Relaxed structures: WMo3

A uniaxial stress strained WMo3 along [001]. Positive strain is tensile. Indices refer to the conventional cell of the ordered crystal (P2/m). On the cubic axes of the simpler crystal in which Mo and W aren't told apart, [001] is of the type <311>. The atoms and the rest of the lattice relaxed, so that the only stress is the imposed one.

WMo3 (P2/m), -0.75% uniaxial strain along [001], relaxed in r2SCAN (VASP):
{"group": "P2/m", "cell": {"a": 2.748, "b": 4.469, "c": 5.198, "beta": 100.08}, "sites": [["Mo", "1g", 0.5, 0, 0.5], ["Mo", "2n", 0.252, 0.5, 0.7502], ["W", "1a", 0, 0, 0]]}

WMo3 (P2/m), -0.75% uniaxial strain along [001], relaxed in PBEsol (GPAW):
{"group": "P2/m", "cell": {"a": 2.725, "b": 4.438, "c": 5.159, "beta": 100.04}, "sites": [["Mo", "1g", 0.5, 0, 0.5], ["Mo", "2n", 0.2518, 0.5, 0.75], ["W", "1a", 0, 0, 0]]}

WMo3 (P2/m), +0.75% uniaxial strain along [001], relaxed in r2SCAN (VASP):
{"group": "P2/m", "cell": {"a": 2.734, "b": 4.453, "c": 5.277, "beta": 100.03}, "sites": [["Mo", "1g", 0.5, 0, 0.5], ["Mo", "2n", 0.2523, 0.5, 0.7502], ["W", "1a", 0, 0, 0]]}

WMo3 (P2/m), +0.75% uniaxial strain along [001], relaxed in PBEsol (GPAW):
{"group": "P2/m", "cell": {"a": 2.712, "b": 4.421, "c": 5.237, "beta": 100.07}, "sites": [["Mo", "1g", 0.5, 0, 0.5], ["Mo", "2n", 0.252, 0.5, 0.7501], ["W", "1a", 0, 0, 0]]}

WMo3 (P2/m), +1.5% uniaxial strain along [001], relaxed in r2SCAN (VASP):
{"group": "P2/m", "cell": {"a": 2.727, "b": 4.444, "c": 5.316, "beta": 99.97}, "sites": [["Mo", "1g", 0.5, 0, 0.5], ["Mo", "2n", 0.2525, 0.5, 0.7502], ["W", "1a", 0, 0, 0]]}

WMo3 (P2/m), +1.5% uniaxial strain along [001], relaxed in PBEsol (GPAW):
{"group": "P2/m", "cell": {"a": 2.706, "b": 4.412, "c": 5.276, "beta": 100.06}, "sites": [["Mo", "1g", 0.5, 0, 0.5], ["Mo", "2n", 0.2522, 0.5, 0.7501], ["W", "1a", 0, 0, 0]]}

WMo3 (P2/m), +1.5% uniaxial strain along [001], other dimensions held, relaxed in r2SCAN (VASP):
{"group": "P2/m", "cell": {"a": 2.742, "b": 4.461, "c": 5.316, "beta": 100.21}, "sites": [["Mo", "1g", 0.5, 0, 0.5], ["Mo", "2n", 0.2523, 0.5, 0.7503], ["W", "1a", 0, 0, 0]]}

WMo3 (P2/m), +1.5% uniaxial strain along [001], other dimensions held, relaxed in PBEsol (GPAW):
{"group": "P2/m", "cell": {"a": 2.72, "b": 4.43, "c": 5.276, "beta": 100.21}, "sites": [["Mo", "1g", 0.5, 0, 0.5], ["Mo", "2n", 0.252, 0.5, 0.7501], ["W", "1a", 0, 0, 0]]}
